Relaxed structures: TaNbN2

Films of TaNbN2 with (110) faces were cut to different thicknesses. Each has the bulk's composition, and bare surfaces. Indices refer to the conventional cell of the ordered crystal (Cmc21). On the hexagonal axes of the simpler crystal in which Nb and Ta aren't told apart, (110) is of the type {11-22}. The in-plane lattice was held at the bulk's, and all atoms relaxed.

The (110) surface of TaNbN2 (Cmc21), 4.1 Å film, relaxed in r2SCAN:
8
Lattice="4.1195 0 0 0 5.0994 0 0 0 16.0735" pbc="T T F"
Nb 0.53 2.509 6.561
N 2.4 3.342 6.585
Ta 1.63 0.044 7.517
N 3.674 0.905 7.67
N 0.538 3.454 8.403
Ta 2.581 2.593 8.556
N 1.811 0.792 9.488
Nb 3.681 5.058 9.513

The (110) surface of TaNbN2 (Cmc21), 4.1 Å film, relaxed in PBEsol:
8
Lattice="4.0957 0 0 0 5.0773 0 0 0 16.0735" pbc="T T F"
Nb 0.486 2.511 6.574
N 2.394 3.314 6.602
Ta 1.625 0.038 7.505
N 3.656 0.906 7.671
N 0.531 3.445 8.402
Ta 2.561 2.577 8.569
N 1.793 0.776 9.471
Nb 3.701 5.05 9.499

The (110) surface of TaNbN2 (Cmc21), 8.2 Å film, relaxed in r2SCAN:
16
Lattice="4.1195 0 0 0 5.0994 0 0 0 20.1695" pbc="T T F"
Nb 0.583 2.506 6.52
N 2.358 3.373 6.536
Ta 1.597 0.039 7.506
N 3.626 0.892 7.611
Ta 2.609 2.559 8.537
N 0.544 3.389 8.519
N 1.637 0.83 9.548
Nb 3.692 0.01 9.559
Nb 0.611 2.559 10.611
N 2.666 3.38 10.622
Ta 1.694 0.01 11.632
N 3.76 0.839 11.65
N 0.678 3.442 12.559
Ta 2.706 2.589 12.664
N 1.945 0.823 13.634
Nb 3.72 5.055 13.65

The (110) surface of TaNbN2 (Cmc21), 8.2 Å film, relaxed in PBEsol:
16
Lattice="4.0957 0 0 0 5.0773 0 0 0 20.1695" pbc="T T F"
Nb 0.55 2.512 6.545
N 2.358 3.347 6.558
Ta 1.582 0.031 7.51
N 3.612 0.893 7.625
Ta 2.591 2.545 8.548
N 0.54 3.374 8.528
Nb 3.67 0.01 9.56
N 1.626 0.826 9.551
Nb 0.608 2.549 10.61
N 2.652 3.365 10.618
Ta 1.687 0.007 11.622
N 3.738 0.836 11.641
N 0.666 3.432 12.545
Ta 2.696 2.57 12.66
N 1.92 0.808 13.612
Nb 3.729 5.051 13.624

The (110) surface of TaNbN2 (Cmc21), 12.3 Å film, relaxed in r2SCAN:
24
Lattice="4.1195 0 0 0 5.0994 0 0 0 24.2656" pbc="T T F"
Nb 0.58 2.503 6.509
N 2.362 3.374 6.528
Ta 1.599 0.034 7.488
N 3.623 0.891 7.603
Ta 2.612 2.561 8.524
N 0.541 3.386 8.509
N 1.629 0.836 9.542
Nb 3.693 0.007 9.552
Nb 0.617 2.553 10.591
N 2.664 3.398 10.599
Ta 1.672 0.001 11.615
N 3.721 0.854 11.621
N 0.674 3.403 12.645
Ta 2.723 2.551 12.65
Nb 3.778 0.003 13.674
N 1.731 0.848 13.667
Nb 0.702 2.557 14.713
N 2.766 3.386 14.724
Ta 1.783 0.011 15.742
N 3.854 0.836 15.756
N 0.772 3.441 16.662
Ta 2.796 2.584 16.777
N 2.033 0.824 17.737
Nb 3.815 5.052 17.757

The (110) surface of TaNbN2 (Cmc21), 12.3 Å film, relaxed in PBEsol:
24
Lattice="4.0957 0 0 0 5.0773 0 0 0 24.2656" pbc="T T F"
Nb 0.553 2.509 6.546
N 2.36 3.35 6.561
Ta 1.582 0.03 7.508
N 3.61 0.891 7.628
Ta 2.593 2.547 8.545
N 0.537 3.37 8.53
Nb 3.67 0.007 9.565
N 1.617 0.831 9.559
Nb 0.612 2.54 10.6
N 2.648 3.383 10.607
Ta 1.661 0.001 11.617
N 3.701 0.849 11.623
Ta 2.708 2.539 12.649
N 0.669 3.388 12.643
Nb 3.757 0.001 13.666
N 1.722 0.844 13.658
Nb 0.699 2.546 14.7
N 2.752 3.37 14.707
Ta 1.777 0.008 15.72
N 3.832 0.832 15.736
N 0.76 3.43 16.637
Ta 2.787 2.569 16.758
N 2.01 0.812 17.705
Nb 3.817 5.048 17.72
